Tetragonal ZrGaSi2 from first principles

This crystal was modelled from ZrGaAl2 (I4/mmm) by replacing Al by Tl, then replacing Tl by Si.

We optimised the atoms and lattice with plane-wave r2SCAN in our DFT code, keeping the symmetry. For comparison we relaxed it with the hybrid HSE06 (our DFT code), PBEsol (our DFT code) and the machine-learned potential PET-OMAD-S.

Computing times, on virtual CPUs of a shared Intel Xeon server
Method | k-points | One run
r2SCAN (our DFT code) | 9×9×9 | 46 s on 1 CPU
PBEsol (our DFT code) | 9×9×9 | 35 s on 1 CPU
r2SCAN (our DFT code, second run) | 9×9×9 | 30 s on 1 CPU
TM (VASP) | 9×9×9 | not given
HSE06 (our DFT code) | 7×7×7 | 77 s on 2 CPUs
PET-OMAD-S | n/a | under 1 s on 1 CPU
One run is the wall time to compute the 4-atom cell from scratch, at fixed geometry with those k-points, plus any analysis of its bands, orbitals and charges, which differs between methods.

The Fermi velocity is from interpolated bands, which at times puts it 10 to 20% too low. HSE06 tends to make a metal's bands too wide and its moments too large, so a GGA is often nearer to measurement. The density of states is a broadened average over interpolated bands, and can be 20% or more from the value at the Fermi level itself.

The crystal is tetragonal (I4/mmm). Its primitive cell in fractional coordinates:
a, b, c = 3.893, 3.893, 5.069 Å; α, β, γ = 112.58°, 112.58°, 90°
Si 0.75 0.25 0.5
Si 0.25 0.75 0.5
Ga 0.5 0.5 0
Zr 0 0 0

Formation energy (eV/atom): r2SCAN gives −0.248, HSE06 gives −0.283, PBEsol gives −0.385, PET-OMAD-S gives −0.446
Volume per atom (Å³): r2SCAN gives 16.12, HSE06 gives 16.09, PBEsol gives 15.84, PET-OMAD-S gives 15.74
Bulk modulus (GPa): HSE06 gives 116, PBEsol gives 119, PET-OMAD-S gives 124
Density of states at E_F (states/eV per atom): r2SCAN gives 0.53, HSE06 gives 0.47, PBEsol gives 0.56
Shear modulus (GPa): PBEsol gives 31, PET-OMAD-S gives 61
Highest phonon at Γ (cm⁻¹): r2SCAN gives 287, HSE06 gives 296, PBEsol gives 286, PET-OMAD-S gives 276
Mean Fermi velocity (10⁵ m/s): r2SCAN gives 5.1, HSE06 gives 5.6, PBEsol gives 4.8

It has no band gap in r2SCAN, and the states at the Fermi level are mainly Zr d and Si p. It has none in HSE06 either.

At 0 K, r2SCAN finds no imaginary vibration at the zone centre.